Relaxed structures: TiMoTe4

In TiMoTe4, one Te atom in 24 (site 1 of 4) was replaced by As or I. All runs used one cell of 36 atoms, in which the atoms and the lattice relaxed.

TiMoTe4 (P-3m1), relaxed in vdW-DF3-opt1 (Quantum ESPRESSO):
{"group": "P-3m1", "cell": {"a": 3.616, "c": 27.506}, "sites": [["Mo", "2d", "1/3", "2/3", 0.6249], ["Te", "2d", "1/3", "2/3", 0.3103], ["Te", "2d", "1/3", "2/3", 0.4398], ["Te", "2d", "1/3", "2/3", 0.8088], ["Te", "2d", "1/3", "2/3", 0.94], ["Ti", "2d", "1/3", "2/3", 0.1255]]}

As substituting for Te (site 1 of 4) in TiMoTe4 (P-3m1), 1 in 24, relaxed in r2SCAN+rVV10 (VASP):
{"group": "P31m", "cell": {"a": 6.324, "c": 27.971}, "sites": [["As", "1a", 0, 0, 0.0891], ["Mo", "1a", 0, 0, 0.3744], ["Mo", "2b", "1/3", "2/3", 0.3736], ["Mo", "3c", 0, 0.3333, 0.6233], ["Te", "1a", 0, 0, 0.1848], ["Te", "1a", 0, 0, 0.5605], ["Te", "1a", 0, 0, 0.6863], ["Te", "2b", "1/3", "2/3", 0.0598], ["Te", "2b", "1/3", "2/3", 0.1925], ["Te", "2b", "1/3", "2/3", 0.5605], ["Te", "2b", "1/3", "2/3", 0.6863], ["Te", "3c", 0, 0.3313, 0.3111], ["Te", "3c", 0, 0.3314, 0.9383], ["Te", "3c", 0, 0.3343, 0.4369], ["Te", "3c", 0, 0.3344, 0.81], ["Ti", "1a", 0, 0, 0.8733], ["Ti", "2b", "1/3", "2/3", 0.8744], ["Ti", "3c", 0, 0.3632, 0.1261]]}

As substituting for Te (site 1 of 4) in TiMoTe4 (P-3m1), 1 in 24, relaxed in rev-vdW-DF2 (VASP):
{"group": "P31m", "cell": {"a": 6.285, "c": 27.655}, "sites": [["As", "1a", 0, 0, 0.0867], ["Mo", "1a", 0, 0, 0.3747], ["Mo", "2b", "1/3", "2/3", 0.3738], ["Mo", "3c", 0, 0.3331, 0.6234], ["Te", "1a", 0, 0, 0.1858], ["Te", "1a", 0, 0, 0.5591], ["Te", "1a", 0, 0, 0.688], ["Te", "2b", "1/3", "2/3", 0.0583], ["Te", "2b", "1/3", "2/3", 0.1937], ["Te", "2b", "1/3", "2/3", 0.5592], ["Te", "2b", "1/3", "2/3", 0.6879], ["Te", "3c", 0, 0.3311, 0.3098], ["Te", "3c", 0, 0.3313, 0.9397], ["Te", "3c", 0, 0.3344, 0.4385], ["Te", "3c", 0, 0.3345, 0.8086], ["Ti", "1a", 0, 0, 0.8732], ["Ti", "2b", "1/3", "2/3", 0.8745], ["Ti", "3c", 0, 0.3624, 0.126]]}

As substituting for Te (site 1 of 4) in TiMoTe4 (P-3m1), 1 in 24, relaxed in vdW-DF3-opt1 (Quantum ESPRESSO):
{"group": "P31m", "cell": {"a": 6.276, "c": 27.516}, "sites": [["As", "1a", 0, 0, 0.0862], ["Mo", "1a", 0, 0, 0.3745], ["Mo", "2b", "1/3", "2/3", 0.3735], ["Mo", "3c", 0, 0.3332, 0.6236], ["Te", "1a", 0, 0, 0.1858], ["Te", "1a", 0, 0, 0.559], ["Te", "1a", 0, 0, 0.6885], ["Te", "2b", "1/3", "2/3", 0.0582], ["Te", "2b", "1/3", "2/3", 0.1935], ["Te", "2b", "1/3", "2/3", 0.5591], ["Te", "2b", "1/3", "2/3", 0.6884], ["Te", "3c", 0, 0.331, 0.3092], ["Te", "3c", 0, 0.3313, 0.94], ["Te", "3c", 0, 0.3344, 0.4386], ["Te", "3c", 0, 0.3345, 0.8088], ["Ti", "1a", 0, 0, 0.8735], ["Ti", "2b", "1/3", "2/3", 0.8747], ["Ti", "3c", 0, 0.3613, 0.1257]]}

I substituting for Te (site 1 of 4) in TiMoTe4 (P-3m1), 1 in 24, relaxed in r2SCAN+rVV10 (VASP) (doubtful: two programs disagree under rev-vdW-DF2):
{"group": "P31m", "cell": {"a": 6.306, "c": 28.168}, "sites": [["I", "1a", 0, 0, 0.0613], ["Mo", "1a", 0, 0, 0.3762], ["Mo", "2b", "1/3", "2/3", 0.3761], ["Mo", "3c", 0, 0.3337, 0.6236], ["Te", "1a", 0, 0, 0.1892], ["Te", "1a", 0, 0, 0.5612], ["Te", "1a", 0, 0, 0.6862], ["Te", "2b", "1/3", "2/3", 0.063], ["Te", "2b", "1/3", "2/3", 0.1909], ["Te", "2b", "1/3", "2/3", 0.5611], ["Te", "2b", "1/3", "2/3", 0.6863], ["Te", "3c", 0, 0.3331, 0.3135], ["Te", "3c", 0, 0.3334, 0.8098], ["Te", "3c", 0, 0.3334, 0.4387], ["Te", "3c", 0, 0.3335, 0.9373], ["Ti", "1a", 0, 0, 0.8735], ["Ti", "2b", "1/3", "2/3", 0.8735], ["Ti", "3c", 0, 0.3383, 0.1273]]}

I substituting for Te (site 1 of 4) in TiMoTe4 (P-3m1), 1 in 24, relaxed in rev-vdW-DF2 (VASP) (doubtful: two programs disagree under rev-vdW-DF2):
{"group": "P31m", "cell": {"a": 6.265, "c": 27.809}, "sites": [["I", "1a", 0, 0, 0.0603], ["Mo", "1a", 0, 0, 0.3759], ["Mo", "2b", "1/3", "2/3", 0.3758], ["Mo", "3c", 0, 0.3334, 0.624], ["Te", "1a", 0, 0, 0.1907], ["Te", "1a", 0, 0, 0.56], ["Te", "1a", 0, 0, 0.6883], ["Te", "2b", "1/3", "2/3", 0.0613], ["Te", "2b", "1/3", "2/3", 0.1921], ["Te", "2b", "1/3", "2/3", 0.56], ["Te", "2b", "1/3", "2/3", 0.6883], ["Te", "3c", 0, 0.3332, 0.3116], ["Te", "3c", 0, 0.3333, 0.8082], ["Te", "3c", 0, 0.3333, 0.44], ["Te", "3c", 0, 0.3336, 0.9389], ["Ti", "1a", 0, 0, 0.8735], ["Ti", "2b", "1/3", "2/3", 0.8735], ["Ti", "3c", 0, 0.3378, 0.1271]]}

I substituting for Te (site 1 of 4) in TiMoTe4 (P-3m1), 1 in 24, relaxed in vdW-DF3-opt1 (Quantum ESPRESSO):
{"group": "P31m", "cell": {"a": 6.26, "c": 27.647}, "sites": [["I", "1a", 0, 0, 0.0602], ["Mo", "1a", 0, 0, 0.3758], ["Mo", "2b", "1/3", "2/3", 0.3758], ["Mo", "3c", 0, 0.3333, 0.6242], ["Te", "1a", 0, 0, 0.1905], ["Te", "1a", 0, 0, 0.5598], ["Te", "1a", 0, 0, 0.6888], ["Te", "2b", "1/3", "2/3", 0.0611], ["Te", "2b", "1/3", "2/3", 0.192], ["Te", "2b", "1/3", "2/3", 0.5598], ["Te", "2b", "1/3", "2/3", 0.6888], ["Te", "3c", 0, 0.3332, 0.8082], ["Te", "3c", 0, 0.3333, 0.3113], ["Te", "3c", 0, 0.3334, 0.4402], ["Te", "3c", 0, 0.3339, 0.9389], ["Ti", "1a", 0, 0, 0.8737], ["Ti", "2b", "1/3", "2/3", 0.8735], ["Ti", "3c", 0, 0.3378, 0.1269]]}
